Relaxed structures: AgPN2

In AgPN2, a fraction x of the P atoms was replaced by As. Every composition used one cell of 8 atoms with 2 of these sites, and the atoms and the lattice relaxed.

AgPN2 (I-42d), relaxed in vdW-DF3-opt1 (Quantum ESPRESSO):
{"group": "I-42d", "cell": {"a": 4.831, "c": 7.537}, "sites": [["Ag", "4a", 0, 0, 0], ["N", "8d", 0.1285, 0.75, 0.625], ["P", "4b", 0, 0, 0.5]]}

AgPN2 (I-42d), relaxed in r2SCAN+D3(BJ)-ATM (our DFT code):
{"group": "I-42d", "cell": {"a": 4.855, "c": 7.427}, "sites": [["Ag", "4a", 0, 0, 0], ["N", "8d", 0.1223, 0.75, 0.625], ["P", "4b", 0, 0, 0.5]]}

AgPN2 (I-42d), relaxed in optB88-vdW (CP2K):
{"group": "I-42d", "cell": {"a": 4.911, "c": 7.5}, "sites": [["Ag", "4a", 0, 0, 0], ["N", "8d", 0.1229, 0.75, 0.625], ["P", "4b", 0, 0, 0.5]]}

Ag2AsPN4 (I-4), relaxed in PBEsol (our DFT code):
{"group": "I-4", "cell": {"a": 4.9, "c": 7.819}, "sites": [["Ag", "2a", 0, 0, 0], ["Ag", "2c", 0, 0.5, 0.25], ["As", "2d", 0, 0.5, 0.75], ["N", "8g", 0.1485, 0.7628, 0.6182], ["P", "2b", 0, 0, 0.5]]}

Ag2AsPN4 (I-4), relaxed in vdW-DF3-opt1 (Quantum ESPRESSO):
{"group": "I-4", "cell": {"a": 4.921, "c": 7.808}, "sites": [["Ag", "2a", 0, 0, 0], ["Ag", "2c", 0, 0.5, 0.25], ["As", "2d", 0, 0.5, 0.75], ["N", "8g", 0.1476, 0.7623, 0.6185], ["P", "2b", 0, 0, 0.5]]}

Ag2AsPN4 (I-4), relaxed in r2SCAN+D3(BJ)-ATM (our DFT code):
{"group": "I-4", "cell": {"a": 4.953, "c": 7.684}, "sites": [["Ag", "2a", 0, 0, 0], ["Ag", "2c", 0, 0.5, 0.25], ["As", "2d", 0, 0.5, 0.75], ["N", "8g", 0.1412, 0.7624, 0.6186], ["P", "2b", 0, 0, 0.5]]}

Ag2AsPN4 (I-4), relaxed in HSE06 (our DFT code):
{"group": "I-4", "cell": {"a": 4.956, "c": 7.713}, "sites": [["Ag", "2a", 0, 0, 0], ["Ag", "2c", 0, 0.5, 0.25], ["As", "2d", 0, 0.5, 0.75], ["N", "8g", 0.1389, 0.7619, 0.6188], ["P", "2b", 0, 0, 0.5]]}

Ag2AsPN4 (I-4), relaxed in optB88-vdW (CP2K):
{"group": "I-4", "cell": {"a": 5.026, "c": 7.811}, "sites": [["Ag", "2a", 0, 0, 0], ["Ag", "2c", 0, 0.5, 0.25], ["As", "2d", 0, 0.5, 0.75], ["N", "8g", 0.1461, 0.7651, 0.6173], ["P", "2b", 0, 0, 0.5]]}

AgAsN2 (I-42d), relaxed in PBEsol (our DFT code):
{"group": "I-42d", "cell": {"a": 4.996, "c": 8.111}, "sites": [["Ag", "4a", 0, 0, 0], ["As", "4b", 0, 0, 0.5], ["N", "8d", 0.1661, 0.75, 0.625]]}

AgAsN2 (I-42d), relaxed in HSE06 (our DFT code):
{"group": "I-42d", "cell": {"a": 5.058, "c": 7.973}, "sites": [["Ag", "4a", 0, 0, 0], ["As", "4b", 0, 0, 0.5], ["N", "8d", 0.1546, 0.75, 0.625]]}

AgAsN2 (I-42d), relaxed in optB88-vdW (CP2K):
{"group": "I-42d", "cell": {"a": 5.149, "c": 8.119}, "sites": [["Ag", "4a", 0, 0, 0], ["As", "4b", 0, 0, 0.5], ["N", "8d", 0.1665, 0.75, 0.625]]}
